Trigonal Na3Ni3CrO8 from first principles

The starting structure is that of Li3Fe3NiO8 (R-3m), with Ni replaced by Cr, Li replaced by Na, and Fe replaced by Ni.

Method
VASP relaxed the atoms and the lattice in PBE+U, with PBE PAW potentials (O, Na_pv, Cr_pv, Ni_pv), a 520 eV cutoff, Gaussian smearing of 0.05 eV, U = 3.7 eV on Cr d, U = 6.2 eV on Ni d and 5×5×5 k-points along the computed cell's own vectors. r2SCAN was run once at that geometry, with no U, from the same starting spins. Its potential for Cr has the 3p shell in the core. The spins are collinear and spin–orbit coupling is left out, so no moment has an orbital part. An atom's moment is the part within a sphere round it, so the atoms' moments needn't add up to the cell's. In a test, such moments on V to Ni lay typically 0.2 to 0.4 μB from measured ordered moments. In a test, a search of spin orders like the one below ended with antiparallel spins for three in four known antiferromagnets, and with parallel ones for seven in eight ferromagnets.

Computing times, on virtual CPUs of a shared server
Method | k-points | Work | Runs | Total CPU time
PBE+U (VASP) | 5×5×5 | 1 cell of 15 atoms, relaxed | 12 | 11 h
r2SCAN (VASP) | 5×5×5 | 1 cell of 15 atoms, fixed geometry | 1 | 51 min
A total includes any relaxation, mostly from another method's geometry, and further runs for band edges, spin states, other properties or references, whose cells and meshes can differ.

A machine-learned potential finds that the relaxed structure, once disturbed, distorts and gains about 11 meV per atom or more. In a metal, r2SCAN tends to overstate moments. The PBE+U formation energy is against the pure elements, each relaxed by the same method but with no U on Cr or Ni. It includes the fitted corrections of Wang et al. (2021) that the Materials Project uses: −0.687 eV for each O, −1.999 eV for each Cr and −2.541 eV for each Ni. In a test on known compounds, such values lay typically 0.05 eV per atom from measured enthalpies, and over 0.18 in one case of ten. It doesn't show whether the crystal is stable against other compounds.

Structure
The crystal is trigonal (R-3m). Its 15-atom cell in extended XYZ format, in Å:
15
Lattice="2.9644 1.7115 5.4516 -2.9644 1.7115 5.4516 0 -3.423 5.4516" pbc="T T T"
O 0 0 11.921
O -1.557 0.899 6.492
O 1.557 0.899 6.492
O 0 0 4.433
O 0 -1.798 6.492
O 1.557 -0.899 9.863
O -1.557 -0.899 9.863
O 0 1.798 9.863
Na -1.482 0.856 2.726
Na 1.482 0.856 2.726
Na 0 -1.711 2.726
Cr 0 0 0
Ni 1.482 -0.856 5.452
Ni -1.482 -0.856 5.452
Ni 0 1.711 5.452

Spin moments in μB, in the same order of atoms:
PBE+U: −0.21 −0.16 −0.16 −0.21 −0.16 −0.16 −0.16 −0.16 0.00 0.00 0.00 2.12 1.48 1.48 1.48
r2SCAN: −0.05 −0.04 −0.04 −0.05 −0.04 −0.04 −0.04 −0.04 0.00 0.00 0.00 2.15 1.05 1.05 1.05

Results
Net spin moment of the 15-atom cell: PBE+U gives 5.00 μB, r2SCAN gives 5.00 μB
Formation energy: PBE+U gives −1.492 eV/atom
Volume: PBE+U gives 11.06 Å³ per atom

In PBE+U the state given has parallel spins, and no gap or one of under 0.1 eV. Its spins started with sizes of 4 μB on Cr and 3 μB on Ni. The crystal was first relaxed from a start with parallel spins, and two other patterns of signs were then tried at that geometry. The first state is the one given. The nearest other had antiparallel spins that don't cancel, with a net moment of 3.25 μB for this cell, and lay 45 meV per atom of Cr or Ni above it. An order that wasn't tried may lie lower. The relaxation kept the symmetry of the atoms and their starting spins. Any distortions of under 0.02 Å were then averaged out.